Relaxed structures: YSc3AlN5

One point defect at a time was put into YSc3AlN5: Sc vacancy (site 3 of 3); N interstitial. The perfect cell has 50 atoms. Its lattice was held, and the atoms relaxed.

YSc3AlN5 (Cm), relaxed in r2SCAN:
{"group": "Cm", "cell": {"a": 10.568, "b": 3.192, "c": 7.831, "beta": 119.4}, "sites": [["Al", "2a", 0.206, 0, 0.8108], ["N", "2a", 0.1057, 0.5, 0.8943], ["N", "2a", 0.2033, 0, 0.2906], ["N", "2a", 0.2995, 0.5, 0.7147], ["N", "2a", 0.3904, 0, 0.0812], ["N", "2a", 0.4978, 0.5, 0.5144], ["Sc", "2a", 0.2947, 0.5, 0.1889], ["Sc", "2a", 0.4052, 0, 0.6083], ["Sc", "2a", 0.4976, 0.5, 0.9924], ["Y", "2a", 0.0999, 0.5, 0.4043]]}

A neutral Sc vacancy (site 3 of 3) in YSc3AlN5 (Cm), 50-atom cell, spin-polarized, relaxed in r2SCAN:
49
Lattice="-3.8433 0 6.8225 5.2841 -7.9806 -0.0002 5.2841 7.9806 -0.0002" pbc="T T T"
Sc 5.291 -4.801 0.053
Sc 0.015 0 0.056
Sc 5.291 4.801 0.053
Sc 5.255 -1.552 0.154
Sc 5.255 1.552 0.154
N 3.77 -3.191 0.719
N 9.085 -1.623 0.713
N 3.671 0 0.69
N 9.085 1.623 0.713
N 3.77 3.191 0.719
Al 7.655 -3.218 1.272
Al 2.414 -1.548 1.32
Al 7.659 0 1.316
Al 2.414 1.548 1.32
Al 7.655 3.218 1.272
N 1.012 -3.174 1.95
N 6.448 -1.762 1.867
N 6.448 1.762 1.867
N 1.012 3.174 1.95
N 1.029 0 1.971
Sc 4.794 -6.378 2.678
Sc 4.781 -3.198 2.662
Sc 4.781 3.198 2.662
Sc 4.794 6.378 2.678
N 3.341 -1.694 3.255
N 8.688 0 3.264
N 3.341 1.694 3.255
N 3.46 -4.791 3.359
N 3.46 4.791 3.359
Y 7.134 -1.558 3.999
Y 7.134 1.558 3.999
Y 1.918 -3.214 4.1
Y 2.006 0 4.056
Y 1.918 3.214 4.1
N 5.689 -3.185 4.821
N 0.409 -1.577 4.827
N 0.409 1.577 4.827
N 5.689 3.185 4.821
N 5.71 0 5.013
Sc -0.971 -3.165 5.519
Sc -0.965 0 5.493
Sc -0.971 3.165 5.519
Sc 4.348 -1.585 5.572
Sc 4.348 1.585 5.572
N 2.924 -3.222 6.24
N 2.924 3.222 6.24
N -2.369 -1.595 6.251
N 2.915 0 6.296
N -2.369 1.595 6.251

A neutral Sc vacancy (site 3 of 3) in YSc3AlN5 (Cm), 50-atom cell, spin-polarized, relaxed in PBEsol:
49
Lattice="-3.8143 0 6.7761 5.2533 -7.9358 0.0049 5.2533 7.9358 0.0049" pbc="T T T"
Sc 5.244 -4.771 0.056
Sc 5.209 -1.534 0.139
Sc 0.001 0 0.053
Sc 5.209 1.534 0.139
Sc 5.244 4.771 0.056
N 3.746 -3.162 0.721
N 9.034 -1.614 0.718
N 3.673 0 0.652
N 9.034 1.614 0.718
N 3.746 3.162 0.721
Al 7.62 -3.202 1.28
Al 2.429 -1.542 1.329
Al 7.613 0 1.312
Al 2.429 1.542 1.329
Al 7.62 3.202 1.28
N 0.999 -3.16 1.942
N 6.411 -1.739 1.858
N 6.411 1.739 1.858
N 0.999 3.16 1.942
N 1.039 0 1.958
Sc 4.784 -6.337 2.669
Sc 4.749 -3.149 2.665
Sc 4.749 3.149 2.665
Sc 4.784 6.337 2.669
N 3.443 -4.773 3.346
N 3.349 -1.7 3.298
N 8.653 0 3.262
N 3.349 1.7 3.298
N 3.443 4.773 3.346
Y 7.1 -1.547 3.987
Y 2.036 0 4.01
Y 7.1 1.547 3.987
Y 1.907 -3.196 4.074
Y 1.907 3.196 4.074
N 5.648 -3.156 4.805
N 0.408 -1.572 4.792
N 0.408 1.572 4.792
N 5.648 3.156 4.805
N 5.694 0 4.995
Sc -0.957 0 5.448
Sc -0.972 -3.147 5.476
Sc 4.31 -1.578 5.502
Sc 4.31 1.578 5.502
Sc -0.972 3.147 5.476
N 2.905 -3.208 6.205
N -2.358 -1.589 6.198
N 2.897 0 6.242
N -2.358 1.589 6.198
N 2.905 3.208 6.205

A neutral N interstitial in YSc3AlN5 (Cm), 50-atom cell, spin-polarized, relaxed in r2SCAN:
51
Lattice="-3.8433 0 6.8225 5.2841 -7.9806 -0.0002 5.2841 7.9806 -0.0002" pbc="T T T"
Sc 5.249 -4.828 0.033
Sc 10.542 -0.034 0.002
Sc 5.249 1.617 0.033
Sc 5.258 4.803 0.002
Sc 5.198 -1.606 0.078
N 3.7 -3.214 0.725
N 9.126 -1.605 0.666
N 3.7 0.003 0.725
N 9.053 1.59 0.697
N 3.769 3.18 0.698
Al 7.695 0.271 1.193
Al 2.277 1.492 1.231
Al 7.561 3.278 1.231
Al 2.411 4.499 1.193
Al 2.318 -1.605 1.266
N 1.036 -3.169 1.919
N 6.397 -2.277 1.872
N 6.397 -0.934 1.872
N 1.036 -0.042 1.919
N 6.352 1.751 1.892
N 1.068 3.019 1.892
Sc 4.758 6.375 2.62
Sc 4.789 -6.415 2.667
Sc 4.661 -3.266 2.701
Sc 4.661 0.055 2.701
Sc 4.789 3.204 2.667
N 3.457 -1.605 3.318
N 3.461 -4.83 3.386
N -1.776 -0.001 3.379
N 3.461 1.619 3.386
N 3.509 4.771 3.379
Y 7.218 -1.605 4.032
Y 7.205 1.572 4.032
Y 1.921 3.197 4.033
Y 1.904 -3.199 4.084
Y 1.904 -0.012 4.084
N 5.683 -3.196 4.818
N 5.683 -0.015 4.818
N 0.428 1.592 4.835
N 5.712 3.178 4.835
N 0.445 -1.605 4.888
Sc -0.97 -3.199 5.495
Sc -0.97 -0.012 5.495
Sc 4.317 1.611 5.473
Sc -0.967 3.158 5.473
Sc 4.322 -1.605 5.552
N 2.91 -3.246 6.234
N -2.384 -1.605 6.211
N 2.91 0.035 6.234
N -2.387 1.561 6.223
N 2.897 3.209 6.222

A neutral N interstitial in YSc3AlN5 (Cm), 50-atom cell, spin-polarized, relaxed in PBEsol (doubtful):
51
Lattice="-3.8143 0 6.7761 5.2533 -7.9358 0.0049 5.2533 7.9358 0.0049" pbc="T T T"
Sc 5.221 -4.793 0.038
Sc 10.484 -0.027 0.015
Sc 5.221 1.6 0.038
Sc 5.231 4.77 0.01
Sc 5.163 -1.596 0.06
N 3.698 -3.186 0.716
N 9.049 -1.597 0.678
N 3.698 -0.007 0.716
N 9.006 1.591 0.696
N 3.753 3.152 0.691
Al 7.698 0.222 1.196
Al 2.446 4.522 1.191
Al 2.322 -1.596 1.278
Al 2.291 1.511 1.252
Al 7.544 3.232 1.257
N 1.022 -3.153 1.913
N 6.378 -2.265 1.884
N 6.378 -0.929 1.884
N 1.022 -0.04 1.913
N 6.292 1.73 1.898
N 1.039 3.012 1.893
Sc 4.746 6.339 2.623
Sc 4.775 -6.376 2.656
Sc 4.65 -3.251 2.691
Sc 4.65 0.058 2.691
Sc 4.775 3.184 2.656
N 3.429 -4.809 3.346
N 3.435 -1.596 3.289
N -1.777 -0.008 3.343
N 3.429 1.616 3.346
N 3.477 4.751 3.348
Y 7.168 -1.596 4.041
Y 7.161 1.557 4.014
Y 1.908 3.186 4.009
Y 1.895 -3.184 4.057
Y 1.895 -0.009 4.057
N 5.643 -3.18 4.801
N 0.436 -1.596 4.843
N 5.643 -0.013 4.801
N 0.418 1.583 4.796
N 5.671 3.16 4.801
Sc 4.287 1.601 5.444
Sc -0.967 3.142 5.439
Sc 4.288 -1.596 5.508
Sc -0.967 -0.007 5.46
Sc 4.286 4.75 5.465
N 2.893 -3.22 6.181
N -2.368 -1.596 6.172
N 2.893 0.027 6.181
N -2.369 1.556 6.178
N 2.885 3.187 6.183
